Relaxed structures: TbAu2Si2

One point defect at a time was put into TbAu2Si2: Si vacancy; Si-on-Au antisite. The perfect cell has 25 atoms. Its lattice was held, and the atoms relaxed.

TbAu2Si2 (I4/mmm), spin-polarized, relaxed in r2SCAN:
{"group": "I4/mmm", "cell": {"a": 4.279, "c": 10.121}, "sites": [["Au", "4d", 0, 0.5, 0.25], ["Si", "4e", 0, 0, 0.3866], ["Tb", "2a", 0, 0, 0]]}

A neutral Si vacancy in TbAu2Si2 (I4/mmm), 25-atom cell, spin-polarized, relaxed in PBEsol:
{"group": "I4", "cell": {"a": 9.478, "c": 10.074}, "sites": [["Au", "4b", 0, 0.5, 0.4524], ["Au", "8c", 0.0925, 0.1953, 0.944], ["Au", "8c", 0.0948, 0.1911, 0.459], ["Si", "2a", 0, 0, 0.7722], ["Si", "8c", 0.1007, 0.7032, 0.3179], ["Si", "8c", 0.1066, 0.7017, 0.0872], ["Tb", "2a", 0, 0, 0.2018], ["Tb", "8c", 0.101, 0.6962, 0.7006]]}

A neutral Si-on-Au antisite in TbAu2Si2 (I4/mmm), 25-atom cell, spin-polarized, relaxed in PBEsol:
{"group": "I-4", "cell": {"a": 9.478, "c": 10.074}, "sites": [["Au", "2b", 0, 0, 0.5], ["Au", "8g", 0.099, 0.7051, 0.9979], ["Au", "8g", 0.1003, 0.6994, 0.5004], ["Si", "2a", 0, 0, 0], ["Si", "4f", 0, 0.5, 0.6364], ["Si", "8g", 0.0984, 0.2, 0.1375], ["Si", "8g", 0.0988, 0.2005, 0.3647], ["Tb", "2c", 0, 0.5, 0.25], ["Tb", "8g", 0.0997, 0.1996, 0.7495]]}
